Relaxed structures: V3Pt

In V3Pt, one V atom in 24 was replaced by Zr, Pb or Bi. All runs used one cell of 32 atoms, in which the atoms and the lattice relaxed.

V3Pt (Pm-3n), relaxed in r2SCAN+SOC:
{"group": "Pm-3n", "cell": {"a": 4.781}, "sites": [["Pt", "2a", 0, 0, 0], ["V", "6d", 0, 0.25, 0.5]]}

V3Pt (Pm-3n), relaxed in HISS:
{"group": "Pm-3n", "cell": {"a": 4.753}, "sites": [["Pt", "2a", 0, 0, 0], ["V", "6d", 0, 0.25, 0.5]]}

Zr substituting for V in V3Pt (Pm-3n), 1 in 24, relaxed in r2SCAN:
{"group": "I-4m2", "cell": {"a": 9.629, "c": 9.633}, "sites": [["Pt", "8i", 0, 0.245, 0.8763], ["Pt", "8i", 0, 0.2496, 0.3733], ["V", "2a", 0, 0, 0], ["V", "2b", 0, 0, 0.5], ["V", "2c", 0, 0.5, 0.25], ["V", "4e", 0, 0, 0.2491], ["V", "4f", 0, 0.5, 0.0147], ["V", "16j", 0.1242, 0.2502, 0.124], ["V", "16j", 0.1267, 0.2455, 0.6228], ["Zr", "2d", 0, 0.5, 0.75]]}

Zr substituting for V in V3Pt (Pm-3n), 1 in 24, relaxed in PBEsol:
{"group": "I-4m2", "cell": {"a": 9.568, "c": 9.573}, "sites": [["Pt", "8i", 0, 0.2454, 0.8766], ["Pt", "8i", 0, 0.2498, 0.3731], ["V", "2a", 0, 0, 0], ["V", "2b", 0, 0, 0.5], ["V", "2c", 0, 0.5, 0.25], ["V", "4e", 0, 0, 0.2492], ["V", "4f", 0, 0.5, 0.0136], ["V", "16j", 0.1244, 0.2503, 0.1241], ["V", "16j", 0.1263, 0.2455, 0.6226], ["Zr", "2d", 0, 0.5, 0.75]]}

Zr substituting for V in V3Pt (Pm-3n), 1 in 24, relaxed in r2SCAN+SOC:
{"group": "I-4m2", "cell": {"a": 9.623, "c": 9.628}, "sites": [["Pt", "8i", 0, 0.245, 0.8765], ["Pt", "8i", 0, 0.2497, 0.3735], ["V", "2a", 0, 0, 0], ["V", "2b", 0, 0, 0.5], ["V", "2c", 0, 0.5, 0.25], ["V", "4e", 0, 0, 0.2492], ["V", "4f", 0, 0.5, 0.0141], ["V", "16j", 0.1243, 0.2503, 0.1242], ["V", "16j", 0.1266, 0.2457, 0.6229], ["Zr", "2d", 0, 0.5, 0.75]]}

Zr substituting for V in V3Pt (Pm-3n), 1 in 24, relaxed in HSE06:
{"group": "I-4m2", "cell": {"a": 9.586, "c": 9.6}, "sites": [["Pt", "8i", 0, 0.2448, 0.8758], ["Pt", "8i", 0, 0.2487, 0.3744], ["V", "2a", 0, 0, 0], ["V", "2b", 0, 0, 0.5], ["V", "2c", 0, 0.5, 0.25], ["V", "4e", 0, 0, 0.2485], ["V", "4f", 0, 0.5, 0.018], ["V", "16j", 0.1242, 0.2498, 0.1238], ["V", "16j", 0.1275, 0.2458, 0.6234], ["Zr", "2d", 0, 0.5, 0.75]]}

Pb substituting for V in V3Pt (Pm-3n), 1 in 24, relaxed in r2SCAN:
{"group": "I-4m2", "cell": {"a": 9.622, "c": 9.678}, "sites": [["Pb", "2d", 0, 0.5, 0.75], ["Pt", "8i", 0, 0.2393, 0.8781], ["Pt", "8i", 0, 0.2482, 0.3726], ["V", "2a", 0, 0, 0], ["V", "2b", 0, 0, 0.5], ["V", "2c", 0, 0.5, 0.25], ["V", "4e", 0, 0, 0.2513], ["V", "4f", 0, 0.5, 0.0214], ["V", "16j", 0.1249, 0.2524, 0.125], ["V", "16j", 0.1266, 0.2469, 0.6234]]}

Pb substituting for V in V3Pt (Pm-3n), 1 in 24, relaxed in PBEsol:
{"group": "I-4m2", "cell": {"a": 9.564, "c": 9.618}, "sites": [["Pb", "2d", 0, 0.5, 0.75], ["Pt", "8i", 0, 0.2396, 0.8782], ["Pt", "8i", 0, 0.2477, 0.3726], ["V", "2a", 0, 0, 0], ["V", "2b", 0, 0, 0.5], ["V", "2c", 0, 0.5, 0.25], ["V", "4e", 0, 0, 0.2514], ["V", "4f", 0, 0.5, 0.0213], ["V", "16j", 0.1249, 0.2526, 0.125], ["V", "16j", 0.1261, 0.2471, 0.6234]]}

Pb substituting for V in V3Pt (Pm-3n), 1 in 24, relaxed in r2SCAN+SOC:
{"group": "I-4m2", "cell": {"a": 9.616, "c": 9.671}, "sites": [["Pb", "2d", 0, 0.5, 0.75], ["Pt", "8i", 0, 0.2394, 0.8782], ["Pt", "8i", 0, 0.2482, 0.3728], ["V", "2a", 0, 0, 0], ["V", "2b", 0, 0, 0.5], ["V", "2c", 0, 0.5, 0.25], ["V", "4e", 0, 0, 0.2513], ["V", "4f", 0, 0.5, 0.021], ["V", "16j", 0.1248, 0.2524, 0.1251], ["V", "16j", 0.1266, 0.247, 0.6235]]}

Bi substituting for V in V3Pt (Pm-3n), 1 in 24, relaxed in r2SCAN:
{"group": "I-4m2", "cell": {"a": 9.636, "c": 9.673}, "sites": [["Bi", "2d", 0, 0.5, 0.75], ["Pt", "8i", 0, 0.2378, 0.8782], ["Pt", "8i", 0, 0.2487, 0.3723], ["V", "2a", 0, 0, 0], ["V", "2b", 0, 0, 0.5], ["V", "2c", 0, 0.5, 0.25], ["V", "4e", 0, 0, 0.2518], ["V", "4f", 0, 0.5, 0.0203], ["V", "16j", 0.1249, 0.2527, 0.1246], ["V", "16j", 0.1271, 0.246, 0.6229]]}

Bi substituting for V in V3Pt (Pm-3n), 1 in 24, relaxed in PBEsol:
{"group": "I-4m2", "cell": {"a": 9.578, "c": 9.614}, "sites": [["Bi", "2d", 0, 0.5, 0.75], ["Pt", "8i", 0, 0.2382, 0.8783], ["Pt", "8i", 0, 0.2483, 0.3724], ["V", "2a", 0, 0, 0], ["V", "2b", 0, 0, 0.5], ["V", "2c", 0, 0.5, 0.25], ["V", "4e", 0, 0, 0.2518], ["V", "4f", 0, 0.5, 0.0202], ["V", "16j", 0.1247, 0.2528, 0.1246], ["V", "16j", 0.1266, 0.2462, 0.6228]]}

Bi substituting for V in V3Pt (Pm-3n), 1 in 24, relaxed in r2SCAN+SOC:
{"group": "I-4m2", "cell": {"a": 9.632, "c": 9.666}, "sites": [["Bi", "2d", 0, 0.5, 0.75], ["Pt", "8i", 0, 0.2378, 0.8783], ["Pt", "8i", 0, 0.2488, 0.3726], ["V", "2a", 0, 0, 0], ["V", "2b", 0, 0, 0.5], ["V", "2c", 0, 0.5, 0.25], ["V", "4e", 0, 0, 0.2518], ["V", "4f", 0, 0.5, 0.0198], ["V", "16j", 0.1248, 0.2527, 0.1247], ["V", "16j", 0.1271, 0.2461, 0.623]]}

Bi substituting for V in V3Pt (Pm-3n), 1 in 24, relaxed in HISS:
{"group": "I-4m2", "cell": {"a": 9.578, "c": 9.609}, "sites": [["Bi", "2d", 0, 0.5, 0.75], ["Pt", "8i", 0, 0.2403, 0.8786], ["Pt", "8i", 0, 0.2491, 0.3734], ["V", "2a", 0, 0, 0], ["V", "2b", 0, 0, 0.5], ["V", "2c", 0, 0.5, 0.25], ["V", "4e", 0, 0, 0.253], ["V", "4f", 0, 0.5, 0.0238], ["V", "16j", 0.1274, 0.2506, 0.1249], ["V", "16j", 0.1312, 0.2469, 0.6233]]}
